Relaxed structures from a DFT study of F on Se's site in As2Se3 (P21/c)

They can include metastable forms and reference structures, such as a clean host or a free molecule. Learned potentials proposed many of the starting structures, and made any amorphous part.

A periodic cell (As24FSe35, charge +1), relaxed in r2SCAN+rVV10:
60
Lattice="0 9.9959 0 0.1042 0 12.0943 12.9675 0 0.0064" pbc="T T T"
As 8.066 6.734 0.108
As 3.675 6.677 0.163
As 12.441 6.639 0.314
Se 4.277 8.798 1.117
Se 8.736 8.793 1.133
Se 0.095 8.754 1.239
Se 1.931 1.98 1.488
Se 6.266 1.98 1.471
Se 10.605 2.021 1.504
Se 6.459 5.922 1.765
Se 2.253 5.858 1.916
Se 10.81 5.851 1.909
As 10.241 8.001 2.844
As 5.91 8.058 2.765
As 1.675 8.005 2.905
As 0.529 3.007 3.203
As 4.857 2.997 3.189
As 9.212 3.069 3.23
Se 4.262 0.888 4.196
Se 8.642 0.941 4.223
Se 12.894 0.911 4.232
Se 4.587 7.028 4.534
Se 0.268 6.986 4.627
Se 8.814 6.998 4.564
Se 2.106 3.8 4.86
Se 6.412 3.806 4.851
Se 10.756 3.855 4.945
As 2.745 1.753 5.908
As 7.096 1.78 5.919
As 11.422 1.801 5.966
As 10.245 8.218 6.108
As 5.987 8.264 6.138
As 1.745 8.187 6.152
F 10.753 6.765 7.013
Se 2.444 6.143 7.204
Se 6.508 6.186 7.237
Se 4.161 2.967 7.51
Se 8.482 3.018 7.521
Se 12.828 3.03 7.548
Se 0.174 9 7.866
Se 8.805 9.043 7.87
Se 4.468 9.124 7.865
As 8.173 6.931 8.852
As 3.996 6.977 8.853
As 2.742 1.984 9.23
As 7.099 1.979 9.243
As 11.429 1.975 9.247
As 0.211 7.079 9.257
Se 2.189 4.086 10.274
Se 6.488 4.074 10.262
Se 10.84 4.08 10.25
Se 2.339 8.011 10.532
Se 11.377 7.896 10.639
Se 6.818 7.981 10.58
Se 4.32 1.176 10.883
Se 8.672 1.2 10.906
Se 12.98 1.168 10.927
As 0.652 3.206 11.973
As 4.967 3.202 11.971
As 9.321 3.242 11.974

A periodic cell (As24FSe35, charge -1), relaxed in r2SCAN+rVV10:
60
Lattice="0 9.9959 0 0.1042 0 12.0943 12.9675 0 0.0064" pbc="T T T"
As 3.821 6.764 0.102
As 8.242 6.83 0.203
Se 0.053 8.822 1.11
Se 4.527 8.79 1.172
Se 8.697 8.854 1.388
Se 1.914 2.045 1.485
Se 6.267 2.05 1.506
Se 10.59 2.098 1.524
Se 2.282 5.939 1.792
Se 10.879 5.931 1.841
Se 6.653 5.88 1.863
As 1.683 8.073 2.738
As 6.043 7.966 2.88
As 10.357 8 2.965
As 4.836 3.05 3.213
As 0.504 3.055 3.207
As 9.21 3.141 3.263
Se 4.234 0.922 4.189
Se 12.879 0.926 4.192
Se 8.606 0.992 4.214
Se 0.338 7.013 4.456
Se 4.576 6.982 4.59
Se 9.052 6.944 4.759
Se 2.071 3.795 4.894
Se 6.366 3.813 4.923
Se 10.769 3.862 4.974
As 2.72 1.728 5.924
As 7.074 1.76 5.935
As 11.39 1.751 5.943
As 1.637 8.156 6.186
As 6.006 8.204 6.163
As 10.39 8.273 6.35
F 12.275 5.875 6.596
Se 2.443 6.131 7.204
Se 6.674 6.189 7.271
Se 4.138 2.919 7.543
Se 12.807 2.902 7.572
Se 8.463 2.98 7.559
Se 4.525 9.097 7.892
Se 8.759 9.167 7.882
Se 0.095 8.729 7.973
As 11.609 6.788 8.075
As 3.936 6.975 8.884
As 8.249 7.05 8.913
As 2.744 1.912 9.276
As 11.382 1.914 9.265
As 7.069 1.968 9.296
Se 2.152 4.055 10.219
Se 10.797 4.065 10.236
Se 6.478 4.096 10.262
Se 2.489 7.943 10.596
Se 10.939 8.12 10.625
Se 6.858 7.968 10.682
Se 4.324 1.185 10.963
Se 8.626 1.196 10.982
Se 12.924 1.173 10.963
As 0.631 3.252 11.947
As 4.966 3.257 11.984
As 9.291 3.275 11.982
As 12.357 6.856 12.044

A periodic cell (As24FSe35, atomic moments summing to 0.5 μB), relaxed in r2SCAN+rVV10:
60
Lattice="0 9.9959 0 0.1042 0 12.0943 12.9675 0 0.0064" pbc="T T T"
As 3.852 6.722 0.131
As 8.146 6.721 0.13
As 12.473 6.726 0.182
Se 8.767 8.805 1.123
Se 0.187 8.792 1.19
Se 4.452 8.79 1.16
Se 1.899 2.021 1.498
Se 6.247 2 1.481
Se 10.567 2.061 1.518
Se 6.615 5.899 1.846
Se 2.332 5.891 1.861
Se 10.916 5.916 1.887
As 6.019 8.027 2.833
As 10.307 8.046 2.821
As 1.745 8.001 2.869
As 4.819 2.996 3.193
As 0.515 3.066 3.219
As 9.168 3.101 3.24
Se 4.228 0.881 4.202
Se 8.6 0.962 4.213
Se 12.854 0.96 4.221
Se 8.846 7.069 4.513
Se 0.313 6.998 4.583
Se 4.625 7.015 4.562
Se 2.095 3.805 4.892
Se 6.357 3.793 4.876
Se 10.698 3.887 4.959
As 2.72 1.738 5.922
As 7.052 1.758 5.921
As 11.385 1.826 5.965
As 10.284 8.239 6.081
As 1.688 8.201 6.216
As 6.013 8.238 6.177
F 10.711 6.704 6.885
Se 6.697 6.17 7.175
Se 2.382 6.162 7.253
Se 4.133 2.934 7.536
Se 8.428 2.988 7.535
Se 12.792 3.042 7.553
Se 0.1 8.966 7.892
Se 8.883 9.044 7.889
Se 4.519 9.064 7.91
As 3.975 6.932 8.905
As 8.261 6.913 8.857
As 12.702 6.883 9.043
As 11.383 2 9.25
As 2.715 1.942 9.257
As 7.051 1.945 9.257
Se 6.446 4.059 10.244
Se 2.156 4.068 10.256
Se 10.783 4.104 10.261
Se 6.861 7.913 10.579
Se 11.209 7.9 10.629
Se 2.575 7.95 10.614
Se 4.274 1.159 10.938
Se 8.637 1.196 10.922
Se 12.923 1.194 10.937
As 0.625 3.239 11.971
As 4.941 3.215 11.967
As 9.272 3.251 11.98

A periodic cell (As24FSe35, charge +1), relaxed in r2SCAN+rVV10:
60
Lattice="0 9.9959 0 0.1042 0 12.0943 12.9675 0 0.0064" pbc="T T T"
As 3.78 6.743 0.175
As 8.118 6.743 0.18
As 12.438 6.762 0.21
Se 0.098 8.829 1.237
Se 4.43 8.807 1.187
Se 8.772 8.804 1.197
Se 2.071 1.997 1.414
Se 6.254 2.058 1.45
Se 10.537 2.03 1.461
Se 2.27 5.928 1.912
Se 6.581 5.907 1.883
Se 10.893 5.902 1.909
As 6.005 8.039 2.858
As 10.32 8.031 2.89
As 1.671 8.056 2.897
As 0.621 2.982 3.083
As 9.124 3.037 3.153
As 4.832 3.086 3.169
F 0.221 1.409 3.847
Se 4.337 0.927 4.157
Se 8.518 0.927 4.154
Se 0.273 7.023 4.603
Se 4.601 7.046 4.594
Se 8.904 7.045 4.61
Se 2.061 3.764 4.846
Se 10.842 3.768 4.761
Se 6.414 3.856 4.848
As 2.766 1.716 5.852
As 7.002 1.764 5.853
As 1.67 8.233 6.211
As 10.346 8.232 6.197
As 6.005 8.25 6.203
As 10.773 1.995 6.271
Se 2.349 6.179 7.236
Se 10.981 6.164 7.233
Se 6.678 6.207 7.25
Se 8.551 3.007 7.444
Se 4.146 2.941 7.46
Se 12.558 2.93 7.559
Se 0.155 9.02 7.943
Se 4.489 9.059 7.934
Se 8.848 9.074 7.931
As 3.9 6.938 8.93
As 12.543 6.9 8.939
As 8.241 6.967 8.937
As 2.806 1.902 9.204
As 7.069 1.901 9.251
As 11.356 1.852 9.415
Se 2.18 4.03 10.158
Se 6.536 4.076 10.163
Se 10.785 4.021 10.293
Se 2.484 7.942 10.649
Se 11.147 7.932 10.662
Se 6.826 7.957 10.656
Se 4.442 1.169 10.846
Se 8.575 1.139 10.944
Se 13.025 1.134 10.971
As 0.731 3.219 11.927
As 4.999 3.263 11.895
As 9.217 3.228 11.965

A periodic cell (As24FSe35, charge -1), relaxed in r2SCAN+rVV10:
60
Lattice="0 9.9959 0 0.1042 0 12.0943 12.9675 0 0.0064" pbc="T T T"
As 3.759 6.727 0.137
As 8.084 6.812 0.119
As 12.446 6.854 0.154
Se 4.388 8.823 1.136
Se 0.155 8.896 1.202
Se 8.728 8.876 1.156
Se 2.2 2.155 1.341
Se 10.543 2.138 1.393
Se 6.136 2.104 1.474
Se 2.228 5.895 1.844
Se 6.577 5.959 1.834
Se 10.883 6.002 1.839
As 1.71 8.031 2.849
As 5.97 8.08 2.813
As 10.297 8.112 2.838
As 4.779 3.071 3.246
As 9.223 3.12 3.165
As 12.904 1.858 3.988
F 0.936 0.301 4.232
Se 4.314 0.908 4.191
Se 8.686 1.007 4.179
Se 0.271 7.004 4.536
Se 4.611 7.023 4.549
Se 8.911 7.084 4.564
Se 10.986 3.85 4.708
Se 1.645 3.368 4.808
Se 6.448 3.841 4.843
As 2.78 1.588 5.948
As 7.14 1.819 5.905
As 11.452 1.828 5.989
As 1.683 8.179 6.14
As 5.992 8.247 6.17
As 10.334 8.273 6.178
Se 2.302 6.104 7.154
Se 6.68 6.197 7.2
Se 10.956 6.201 7.213
Se 4.126 2.985 7.393
Se 8.498 3.054 7.499
Se 12.786 2.992 7.621
Se 0.202 9.049 7.879
Se 4.439 9.007 7.881
Se 8.822 9.091 7.905
As 3.866 6.86 8.86
As 8.202 6.975 8.905
As 12.524 6.956 8.897
As 2.763 1.981 9.18
As 6.986 2.095 9.216
As 11.366 1.999 9.348
Se 2.257 4.119 10.149
Se 6.407 4.166 10.244
Se 10.738 4.143 10.269
Se 2.471 7.906 10.579
Se 6.774 8.002 10.599
Se 11.154 8.033 10.614
Se 4.423 1.139 10.741
Se 8.525 1.246 10.902
Se 13 1.277 10.962
As 9.159 3.309 11.922
As 4.697 3.167 11.961
As 0.829 3.295 12.046

A periodic cell (As24FSe35, atomic moments summing to 0.7 μB), relaxed in r2SCAN+rVV10:
60
Lattice="0 9.9959 0 0.1042 0 12.0943 12.9675 0 0.0064" pbc="T T T"
As 3.767 6.746 0.134
As 8.091 6.832 0.123
As 12.431 6.839 0.158
Se 2.235 1.962 1.19
Se 4.394 8.816 1.171
Se 0.142 8.865 1.225
Se 8.726 8.887 1.171
Se 10.527 2.149 1.414
Se 6.214 2.134 1.466
Se 2.238 5.865 1.82
Se 6.59 5.953 1.836
Se 10.87 5.996 1.844
As 5.986 8.063 2.833
As 10.293 8.109 2.847
As 1.702 7.977 2.859
As 4.806 3.068 3.231
As 9.202 3.143 3.179
As 12.879 1.82 3.968
F 0.923 0.278 4.202
Se 4.331 0.903 4.181
Se 8.659 1.023 4.18
Se 0.269 6.965 4.55
Se 4.617 7.022 4.567
Se 8.907 7.073 4.57
Se 1.661 3.337 4.695
Se 10.967 3.847 4.721
Se 6.4 3.846 4.879
As 2.773 1.585 5.916
As 7.103 1.797 5.894
As 11.45 1.821 5.982
As 1.678 8.169 6.139
As 5.997 8.255 6.18
As 10.336 8.264 6.174
Se 2.324 6.111 7.169
Se 6.691 6.216 7.218
Se 10.95 6.201 7.226
Se 4.099 2.971 7.419
Se 8.472 3.023 7.51
Se 12.8 2.999 7.597
Se 4.444 9.034 7.894
Se 0.188 9.056 7.862
Se 8.833 9.116 7.9
As 3.874 6.899 8.874
As 8.224 7.01 8.909
As 12.525 6.971 8.899
As 2.695 2.02 9.19
As 7.022 2.05 9.225
As 11.371 2.012 9.318
Se 2.141 4.145 10.166
Se 6.426 4.162 10.207
Se 10.804 4.152 10.271
Se 2.481 7.95 10.595
Se 6.787 8.03 10.602
Se 11.152 8.035 10.622
Se 4.281 1.246 10.9
Se 12.963 1.208 10.943
Se 8.561 1.265 10.915
As 9.211 3.338 11.919
As 0.787 3.213 12.008
As 4.889 3.336 11.95

A periodic cell (As24FSe35, charge +1), relaxed in r2SCAN+rVV10:
60
Lattice="0 9.9959 0 0.1042 0 12.0943 12.9675 0 0.0064" pbc="T T T"
As 3.807 6.639 0.022
As 8.089 6.757 0.149
As 12.489 6.711 0.174
Se 0.291 8.774 1.197
Se 8.763 8.814 1.176
Se 4.139 8.744 1.295
Se 1.914 2.016 1.447
Se 6.237 1.964 1.451
Se 10.561 2.017 1.468
Se 2.338 5.8 1.8
Se 6.531 5.933 1.855
Se 10.989 5.935 1.918
As 2.077 8.062 2.625
As 5.989 8.015 2.899
As 10.332 8.059 2.857
As 0.465 2.998 3.145
As 4.823 2.983 3.169
As 9.161 3.046 3.183
Se 4.206 0.895 4.206
Se 8.561 0.929 4.178
Se 12.875 0.902 4.198
Se 4.643 7.005 4.625
Se 8.912 7.051 4.572
Se 2.035 3.831 4.789
Se 6.358 3.79 4.858
Se 10.724 3.82 4.857
F 0.537 7.57 5.074
As 2.671 1.812 5.898
As 7.06 1.756 5.906
As 11.364 1.766 5.912
As 10.322 8.239 6.2
As 1.694 8.344 6.237
As 6.056 8.27 6.217
Se 2.315 6.187 7.123
Se 6.696 6.187 7.23
Se 10.936 6.182 7.245
Se 4.109 2.973 7.504
Se 8.459 2.98 7.505
Se 12.777 2.984 7.511
Se 0.166 9.074 7.95
Se 4.508 9.055 7.918
Se 8.8 9.105 7.914
As 3.904 6.883 8.803
As 12.547 6.915 8.897
As 8.228 6.98 8.923
As 2.713 1.943 9.228
As 7.072 1.961 9.232
As 11.376 1.959 9.231
Se 2.143 4.068 10.216
Se 6.469 4.071 10.233
Se 10.811 4.08 10.237
Se 2.509 7.88 10.565
Se 11.192 7.926 10.666
Se 6.776 7.988 10.661
Se 4.291 1.169 10.898
Se 8.641 1.188 10.902
Se 12.928 1.157 10.913
As 0.613 3.214 11.922
As 4.961 3.209 11.942
As 9.285 3.239 11.947

A periodic cell (As24FSe35, charge -1), relaxed in r2SCAN+rVV10:
60
Lattice="0 9.9959 0 0.1042 0 12.0943 12.9675 0 0.0064" pbc="T T T"
As 8.1 6.769 0.107
As 3.644 6.633 0.157
As 12.477 6.732 0.154
Se 4.309 8.715 1.191
Se 8.769 8.809 1.174
Se 0.132 8.765 1.262
Se 1.97 1.99 1.518
Se 6.236 1.999 1.502
Se 10.575 1.988 1.509
Se 6.6 5.906 1.821
Se 10.885 5.886 1.822
Se 2.177 5.754 1.996
As 5.957 8.019 2.801
As 10.322 7.992 2.841
As 1.626 7.897 2.952
As 0.565 3.041 3.221
As 9.198 3.03 3.233
As 4.815 3.072 3.193
F 0.421 7.199 4.115
Se 8.571 0.923 4.23
Se 4.231 0.96 4.231
Se 12.995 0.902 4.316
Se 4.591 6.995 4.551
Se 8.918 7.036 4.595
Se 2.109 3.932 4.809
Se 6.401 3.845 4.86
Se 10.767 3.806 4.902
As 2.733 1.802 5.947
As 7.031 1.79 5.917
As 11.451 1.764 5.965
As 5.879 8.309 6.133
As 10.36 8.261 6.159
As 2.118 8.48 6.393
Se 6.52 6.28 7.249
Se 11.148 6.26 7.179
Se 2.352 6.143 7.328
Se 4.168 3.042 7.529
Se 8.458 3 7.512
Se 4.08 9.3 7.532
Se 12.823 3.027 7.567
Se 8.848 9.102 7.888
Se 0.398 9.203 7.979
As 8.178 6.989 8.854
As 12.739 7.011 8.865
As 3.856 6.659 9.042
As 7.096 1.952 9.244
As 2.759 2.057 9.248
As 11.431 1.975 9.282
Se 6.499 4.05 10.259
Se 2.185 4.141 10.336
Se 10.824 4.083 10.287
Se 11.227 7.948 10.596
Se 6.779 7.966 10.597
Se 2.461 7.86 10.652
Se 4.305 1.166 10.893
Se 8.671 1.166 10.908
Se 12.969 1.159 10.951
As 0.671 3.195 12.025
As 4.966 3.197 11.967
As 9.296 3.216 11.984

A periodic cell (As24FSe35, atomic moments summing to 0.5 μB), relaxed in r2SCAN+rVV10:
60
Lattice="0 9.9959 0 0.1042 0 12.0943 12.9675 0 0.0064" pbc="T T T"
As 3.874 6.691 0.021
As 8.123 6.77 0.119
As 12.447 6.72 0.172
Se 4.392 8.742 1.138
Se 0.191 8.75 1.197
Se 8.794 8.816 1.187
Se 1.93 1.977 1.451
Se 6.253 1.98 1.462
Se 10.574 2.008 1.479
Se 2.317 5.809 1.749
Se 6.602 5.903 1.813
Se 10.959 5.883 1.916
As 1.812 7.875 2.761
As 6.011 8.011 2.807
As 10.354 8.009 2.863
As 0.512 2.999 3.151
As 4.848 3.012 3.174
As 9.187 3.043 3.199
Se 4.229 0.92 4.192
Se 8.585 0.925 4.186
Se 12.895 0.897 4.192
Se 4.633 7.009 4.554
Se 8.925 7.024 4.582
Se 2.081 3.826 4.795
Se 6.399 3.807 4.858
Se 10.755 3.817 4.875
F 0.195 7.59 5.285
As 2.719 1.802 5.9
As 7.073 1.76 5.903
As 11.401 1.76 5.921
As 6.021 8.236 6.158
As 10.334 8.238 6.18
As 1.535 8.343 6.222
Se 2.21 6.208 7.117
Se 6.696 6.197 7.218
Se 10.963 6.201 7.255
Se 4.136 2.991 7.506
Se 8.474 2.976 7.509
Se 12.794 2.993 7.528
Se 4.462 9.052 7.848
Se 8.814 9.098 7.891
Se 0.154 9.124 8.037
As 3.825 6.917 8.778
As 8.243 6.986 8.899
As 12.53 6.955 8.94
As 2.742 1.948 9.224
As 7.079 1.955 9.232
As 11.399 1.967 9.25
Se 2.158 4.058 10.223
Se 6.482 4.062 10.235
Se 10.817 4.082 10.254
Se 2.516 7.918 10.578
Se 6.825 8.009 10.62
Se 11.143 7.958 10.678
Se 4.311 1.164 10.892
Se 8.651 1.19 10.905
Se 12.946 1.175 10.938
As 4.964 3.207 11.947
As 0.647 3.226 11.951
As 9.296 3.235 11.961

A periodic cell (As24FSe35, atomic moments summing to 0.5 μB), relaxed in r2SCAN+rVV10:
60
Lattice="0 9.9959 0 0.1042 0 12.0943 12.9675 0 0.0064" pbc="T T T"
As 3.735 6.729 0.148
As 8.117 6.736 0.139
As 12.429 6.732 0.18
Se 0.093 8.797 1.201
Se 4.387 8.781 1.184
Se 8.745 8.805 1.165
Se 1.893 2.017 1.494
Se 6.274 2.001 1.494
Se 10.577 2.096 1.517
Se 6.568 5.905 1.834
Se 2.225 5.881 1.871
Se 10.885 5.905 1.88
As 5.976 8.016 2.845
As 1.645 7.997 2.884
As 10.286 8.021 2.86
As 0.5 3.05 3.215
As 4.843 3.011 3.197
As 9.196 3.199 3.227
Se 4.241 0.902 4.201
Se 12.831 0.95 4.217
Se 8.654 1.05 4.189
Se 0.219 7.014 4.612
Se 4.583 7.014 4.579
Se 8.882 7.04 4.61
Se 2.081 3.8 4.886
Se 6.375 3.808 4.884
Se 10.738 3.926 4.968
As 2.727 1.743 5.921
As 7.095 1.772 5.916
As 11.36 1.831 5.954
As 10.182 8.511 6.025
As 1.643 8.227 6.192
As 5.975 8.242 6.193
Se 2.349 6.177 7.221
Se 6.631 6.176 7.216
Se 4.139 2.941 7.532
Se 8.457 2.999 7.548
Se 12.8 3.007 7.558
F 11.3 6.341 7.789
Se 0.083 8.981 7.897
Se 4.465 9.077 7.921
Se 8.818 9.075 7.89
As 8.251 6.914 8.847
As 12.572 6.855 8.936
As 3.888 6.952 8.916
As 2.741 1.933 9.262
As 7.066 1.958 9.263
As 11.392 1.963 9.253
Se 10.78 4.079 10.233
Se 2.16 4.055 10.254
Se 6.471 4.072 10.257
Se 6.851 7.916 10.579
Se 11.168 7.92 10.61
Se 2.449 7.96 10.623
Se 4.313 1.174 10.942
Se 8.634 1.193 10.939
Se 12.94 1.175 10.938
As 0.618 3.231 11.962
As 4.971 3.223 11.983
As 9.28 3.261 11.97

A periodic cell (As24FSe35, charge -1), relaxed in r2SCAN+rVV10:
60
Lattice="0 9.9959 0 0.1042 0 12.0943 12.9675 0 0.0064" pbc="T T T"
As 3.782 6.803 0.128
As 8.076 6.773 0.143
As 12.41 6.788 0.062
Se 0.074 8.82 1.185
Se 4.46 8.802 1.242
Se 8.698 8.788 1.236
Se 6.25 2.004 1.494
Se 10.581 2.049 1.508
Se 1.911 2.062 1.498
Se 6.495 5.83 1.754
Se 2.249 5.902 1.817
Se 10.914 5.886 1.754
As 1.656 8.011 2.822
As 6.072 7.914 2.877
As 10.208 7.896 2.97
As 4.851 3.007 3.222
As 0.508 3.079 3.221
As 9.185 3.096 3.243
Se 4.222 0.891 4.199
Se 8.666 0.924 4.216
Se 12.907 0.944 4.202
Se 8.807 6.792 4.463
Se 0.291 7.021 4.593
Se 4.616 6.954 4.592
Se 6.412 3.746 4.914
Se 2.094 3.819 4.896
Se 10.718 3.851 4.965
As 2.729 1.749 5.927
As 7.102 1.677 5.915
As 11.416 1.764 5.945
As 1.744 8.233 6.162
As 6.051 8.151 6.183
As 10.601 7.52 6.754
F 9.876 5.92 7.177
Se 6.557 6.119 7.316
Se 2.351 6.2 7.261
Se 4.151 2.937 7.542
Se 12.783 3.049 7.541
Se 8.461 2.904 7.552
Se 0.25 9.188 7.828
Se 8.931 8.868 7.907
Se 4.518 9.085 7.873
As 12.266 7.116 8.669
As 3.903 7.003 8.93
As 8.124 6.876 9.005
As 11.402 1.978 9.243
As 2.724 1.945 9.259
As 7.079 1.892 9.279
Se 6.459 4.02 10.25
Se 2.159 4.077 10.243
Se 10.797 4.088 10.237
Se 2.471 8.02 10.627
Se 6.763 8.014 10.647
Se 11.1 8.025 10.565
Se 12.95 1.197 10.933
Se 4.265 1.157 10.958
Se 8.661 1.175 10.959
As 4.942 3.212 11.979
As 0.626 3.261 11.961
As 9.298 3.257 11.976

A periodic cell (As24FSe35, charge -1), relaxed in r2SCAN+rVV10:
60
Lattice="0 9.9959 0 0.1042 0 12.0943 12.9675 0 0.0064" pbc="T T T"
As 3.759 6.762 0.104
As 8.113 6.796 0.155
Se 0.058 8.773 1.005
Se 4.39 8.788 1.212
Se 8.769 8.796 1.286
Se 1.915 2.002 1.494
Se 6.27 1.994 1.506
Se 10.619 2.019 1.564
Se 10.937 5.888 1.705
Se 2.203 5.874 1.782
Se 6.593 5.89 1.85
As 1.579 7.991 2.742
As 5.98 7.983 2.859
As 10.453 7.973 2.868
As 0.52 3.045 3.211
As 4.857 3.004 3.22
As 9.256 3.115 3.28
Se 4.235 0.899 4.22
Se 12.928 0.936 4.24
Se 8.688 0.977 4.258
Se 0.25 7.032 4.566
Se 4.585 6.971 4.581
Se 9.235 7.001 4.746
Se 2.096 3.832 4.872
Se 6.407 3.783 4.903
Se 10.797 3.899 4.987
As 7.113 1.739 5.946
As 2.723 1.773 5.931
As 11.457 1.816 5.984
As 1.707 8.315 6.146
As 6.043 8.175 6.157
As 10.569 8.395 6.367
Se 2.365 6.225 7.193
Se 6.663 6.148 7.252
Se 4.152 2.956 7.541
Se 8.469 2.972 7.573
Se 12.829 3.089 7.573
Se 0.302 9.161 7.84
F 10.251 5.78 7.884
Se 8.8 9.045 7.878
Se 4.556 9.079 7.877
As 11.791 6.906 8.07
As 3.915 6.964 8.863
As 8.197 6.939 8.959
As 11.434 1.979 9.234
As 7.103 1.925 9.3
As 2.728 1.954 9.254
Se 6.496 4.041 10.291
Se 10.805 4.05 10.315
Se 2.157 4.072 10.264
Se 11.069 7.912 10.287
Se 2.471 7.959 10.572
Se 6.78 8.003 10.663
Se 4.289 1.164 10.938
Se 12.986 1.164 10.896
Se 8.677 1.149 10.971
As 0.628 3.215 11.968
As 4.965 3.206 11.993
As 9.326 3.205 12.027
As 12.486 6.734 11.964

A periodic cell (As24FSe35, charge +1), relaxed in r2SCAN+rVV10:
60
Lattice="0 9.9959 0 0.1042 0 12.0943 12.9675 0 0.0064" pbc="T T T"
As 8.024 6.723 0.133
As 3.631 6.665 0.177
As 12.389 6.593 0.331
Se 4.211 8.786 1.144
Se 8.688 8.778 1.168
Se 0.034 8.71 1.262
Se 1.927 1.945 1.495
Se 6.274 1.968 1.478
Se 10.6 2.007 1.505
Se 6.4 5.918 1.777
Se 2.212 5.832 1.925
Se 10.763 5.839 1.942
As 5.851 8.049 2.788
As 1.61 7.967 2.929
As 10.19 7.987 2.88
As 0.521 2.973 3.206
As 4.865 2.984 3.192
As 9.216 3.035 3.24
Se 4.28 0.874 4.207
Se 8.627 0.918 4.238
Se 12.88 0.875 4.238
Se 0.214 6.914 4.639
Se 4.546 7.012 4.561
Se 8.755 6.976 4.582
Se 6.423 3.804 4.849
Se 2.103 3.766 4.857
Se 10.761 3.83 4.95
As 2.75 1.725 5.908
As 7.094 1.779 5.932
As 11.405 1.77 5.969
As 10.234 8.107 6.148
As 1.662 8.138 6.172
As 5.937 8.24 6.167
F 10.635 6.629 7.053
Se 2.371 6.099 7.226
Se 6.474 6.172 7.269
Se 4.16 2.95 7.509
Se 8.488 3.021 7.524
Se 12.823 2.989 7.547
Se 0.078 8.929 7.887
Se 8.803 8.998 7.89
Se 4.402 9.1 7.878
As 8.144 6.903 8.885
As 3.914 6.957 8.868
As 2.763 1.944 9.232
As 7.102 1.971 9.238
As 11.427 1.941 9.254
As 0.137 7.024 9.293
Se 10.849 4.052 10.248
Se 2.19 4.038 10.281
Se 6.486 4.059 10.271
Se 2.28 8.002 10.548
Se 6.792 7.966 10.602
Se 11.319 7.867 10.673
Se 4.35 1.144 10.881
Se 12.978 1.138 10.935
Se 8.67 1.178 10.904
As 0.65 3.176 11.983
As 4.968 3.176 11.975
As 9.322 3.22 11.968

A periodic cell (As24FSe35, charge -1), relaxed in r2SCAN+rVV10:
60
Lattice="0 9.9959 0 0.1042 0 12.0943 12.9675 0 0.0064" pbc="T T T"
As 8.08 6.761 0.12
As 3.751 6.743 0.155
As 12.399 6.744 0.196
Se 8.699 8.831 1.131
Se 0.117 8.806 1.192
Se 4.384 8.79 1.202
Se 1.885 2.015 1.506
Se 6.276 1.998 1.504
Se 10.589 2.12 1.508
Se 6.552 5.894 1.826
Se 2.228 5.874 1.869
Se 10.853 5.925 1.876
As 1.642 7.987 2.882
As 5.996 8.002 2.86
As 10.214 8.051 2.866
As 0.451 3.028 3.223
As 4.862 3.003 3.221
As 9.223 3.249 3.236
Se 4.233 0.892 4.209
Se 12.78 0.911 4.205
Se 8.859 1.025 4.291
Se 0.179 7.022 4.601
Se 4.601 6.99 4.581
Se 8.816 7.08 4.556
Se 2.046 3.786 4.88
Se 6.427 3.763 4.892
Se 10.767 3.969 4.929
As 2.705 1.734 5.918
As 7.188 1.728 5.921
As 11.253 1.765 5.916
As 10.206 8.436 6.11
As 1.602 8.229 6.182
As 6.009 8.246 6.176
Se 2.317 6.181 7.209
Se 6.658 6.188 7.222
Se 4.129 2.938 7.517
Se 12.798 2.942 7.527
Se 8.485 3.029 7.553
Se 8.714 9.16 7.798
F 11.412 6.194 7.877
Se 13.025 8.969 7.913
Se 4.461 9.07 7.894
As 8.245 7.002 8.848
As 3.885 6.954 8.889
As 12.638 6.842 8.997
As 11.405 1.95 9.229
As 2.731 1.949 9.264
As 7.081 1.99 9.261
Se 10.808 4.072 10.222
Se 2.181 4.068 10.271
Se 6.449 4.099 10.262
Se 6.786 7.929 10.587
Se 11.171 7.93 10.607
Se 2.471 7.968 10.616
Se 4.309 1.168 10.939
Se 8.628 1.225 10.941
Se 12.96 1.173 10.927
As 0.62 3.225 11.966
As 4.966 3.214 11.986
As 9.31 3.289 11.969
